Relaxed structures: GdZnPO

In GdZnPO, every Gd atom was replaced by Y, Pr or Dy. Each began in the structure of GdZnPO, and the atoms and the lattice relaxed within its symmetry.

YZnPO (R-3m), relaxed in PBEsol (VASP):
{"group": "R-3m", "cell": {"a": 3.848, "c": 29.991}, "sites": [["O", "6c", 0, 0, 0.3052], ["P", "6c", 0, 0, 0.1118], ["Y", "6c", 0, 0, 0.3799], ["Zn", "6c", 0, 0, 0.1959]]}

PrZnPO (R-3m), spin-polarized, relaxed in PBEsol (VASP):
{"group": "R-3m", "cell": {"a": 3.915, "c": 30.524}, "sites": [["O", "6c", 0, 0, 0.3048], ["P", "6c", 0, 0, 0.1135], ["Pr", "6c", 0, 0, 0.3812], ["Zn", "6c", 0, 0, 0.1959]]}

DyZnPO (R-3m), spin-polarized, relaxed in PBEsol (VASP):
{"group": "R-3m", "cell": {"a": 3.84, "c": 30.202}, "sites": [["Dy", "6c", 0, 0, 0.3796], ["O", "6c", 0, 0, 0.3048], ["P", "6c", 0, 0, 0.1122], ["Zn", "6c", 0, 0, 0.1956]]}

PrZnPO (R-3m), held on the lattice of GdZnPO, spin-polarized, relaxed in PBEsol (VASP):
{"group": "R-3m", "cell": {"a": 3.881, "c": 30.178}, "sites": [["O", "6c", 0, 0, 0.3046], ["P", "6c", 0, 0, 0.1133], ["Pr", "6c", 0, 0, 0.3815], ["Zn", "6c", 0, 0, 0.1957]]}
